CaCuGeH (P4/nmm)

This crystal was modelled from CaNiGeH (P4/nmm) by replacing Ni by Cu.

Method
We optimised the atoms and lattice with plane-wave r2SCAN in our DFT code, keeping the symmetry. For comparison we relaxed it with PBEsol (our DFT code) and the machine-learned potential MACE-MPA-0.

Computing times, on virtual CPUs of a shared AMD EPYC server
Method | k-points | One run
r2SCAN (our DFT code) | 10×10×5 | 46 s on 1 CPU
PBEsol (our DFT code) | 10×10×5 | 33 s on 1 CPU
SCAN (VASP) | 10×10×5 | not given
HSE06 (our DFT code) | 8×8×4 | 59 s on 4 CPUs
MACE-MPA-0 | n/a | under 1 s on 1 CPU
One run is the wall time to compute the 8-atom cell from scratch, at fixed geometry with those k-points, plus any analysis of its bands, orbitals and charges, which differs between methods.

The resistivity is only the part that phonons cause in a perfect, ordered crystal, by the Boltzmann equation with harmonic phonons and no thermal expansion. In tests, half of 74 compounds measured 1.1 to 2 times r2SCAN's value, or 1.2 to 2.1 times PBEsol's, in part from their defects. A quarter measured more, carbides often several times as much, and a few about a third less than was computed. The mean over directions is the inverse of the mean conductivity, and is near a polycrystal's value.

Structure
The crystal is tetragonal (P4/nmm). Its primitive cell in extended XYZ format, in Å:
8
Lattice="4.0579 0 0 0 4.0579 0 0 0 7.6174" pbc="T T T"
H 0 0 3.809
H 2.029 2.029 3.809
Ca 2.029 0 2.656
Ca 0 2.029 4.961
Cu 0 0 0
Cu 2.029 2.029 0
Ge 2.029 0 6.341
Ge 0 2.029 1.276

Properties
Method | Formation energy (eV/atom) | Volume per atom (Å³) | Resistivity from phonons at 300 K (mean over directions), in μΩ cm | Bulk modulus (GPa)
r2SCAN | −0.427 | 15.68 | n/a | n/a
PBEsol | −0.425 | 15.03 | 38.3 | 57
MACE-MPA-0 | −0.395 | 15.99 | n/a | n/a

It has no band gap in r2SCAN. It has none in HSE06 either.

Stability
At 0 K, r2SCAN finds an imaginary vibration in a supercell of 576 atoms, which may only come from too few k-points, though PBEsol finds no imaginary vibration in a supercell of 144 atoms.